Crystal record: CoAg3Al4 (C222)

The starting structure is that of Al (Fm-3m), with 3/8 of the Al replaced by Ag and 1/8 of the Al replaced by Co in one ordered arrangement.

How was it computed?
Structure relaxed by PBEsol in the program VASP. Also run on that structure: TASK (VASP). Relaxed separately: the machine-learned potential MACE-MPA-0 and r2SCAN (VASP).

Computing times, on virtual CPUs of a shared Intel Xeon server
Method | k-points | One run
PBEsol (VASP) | 8×8×7 | not given
r2SCAN (VASP) | 8×8×7 | not given
TASK (VASP) | 8×8×7 | not given
MACE-MPA-0 | n/a | under 1 s on 1 CPU
PBEsol+DMFT (w2dynamics) | 8×8×6 | 8.2 min on 8 CPUs
One run is the wall time to compute the 8-atom cell from scratch, at fixed geometry with those k-points, plus any analysis of its bands, orbitals and charges, which differs between methods. DMFT's k-points and times are for primitive cells, which can have fewer atoms, and one run covers its bands and all the iterations of its loop.

The properties listed below are for a state with no moment on Co. Optical values are for the mean permittivity over polarisations, from direct transitions, broadened by 0.1 eV or more, and lack excitons, local fields and phonons. They have a k-mesh of their own (12×12×10), which can leave them a few per cent off. Free electrons have Gaussian fillings of 0.2 eV here, and an assumed damping of 0.1 eV. In tests on known metals, the reflectance of orange or red light was typically 5 points off, but up to 30 in coloured ones such as copper and gold. In tests on known crystals, the index and extinction at 193 nm were typically 0.1 off, and at times 0.6. TASK is a meta-GGA for band gaps, whose exchange depends strongly on the kinetic energy density, with LDA correlation.

Where are the atoms?
{"space_group": "C222 (No. 21)", "abc_angstrom": [5.734, 7.819, 5.327], "angles": [90, 90, 90], "sites": [["Al", "4k", 0.25, 0.25, 0.706], ["Al", "2b", 0, 0.5, 0], ["Al", "2a", 0, 0, 0], ["Co", "2d", 0, 0, 0.5], ["Ag", "4k", 0.25, 0.25, 0.2194], ["Ag", "2c", 0, 0.5, 0.5]]}

What does the calculation predict?
Property | Method and value
Formation energy (eV/atom) | PBEsol gives −0.079, MACE-MPA-0 gives −0.049, r2SCAN gives 0.012
Volume per atom (Å³) | PBEsol gives 14.93, MACE-MPA-0 gives 15.42, r2SCAN gives 15.06
Reflectance at 589 nm (%) | PBEsol gives 67.6, r2SCAN gives 67.6, TASK gives 66.0
Refractive index at 589 nm | PBEsol gives 2.86, r2SCAN gives 2.83, TASK gives 3.20
Extinction coefficient at 193 nm | PBEsol gives 1.83, r2SCAN gives 1.86, TASK gives 2.03
Bulk modulus (GPa) | MACE-MPA-0 gives 104

It has no band gap in PBEsol. Dynamical mean-field theory (PBEsol+DMFT in w2dynamics; U = 7.3 eV and J = 0.88 eV on Co d) describes the paramagnet at 600 K. Such results depend on U and J. The paramagnet is a Fermi liquid. It has a mass enhancement of 1.3 and no large unscreened d moment.

What is known of its stability?
At 0 K, MACE-MPA-0 finds no imaginary vibration in a supercell of 64 atoms.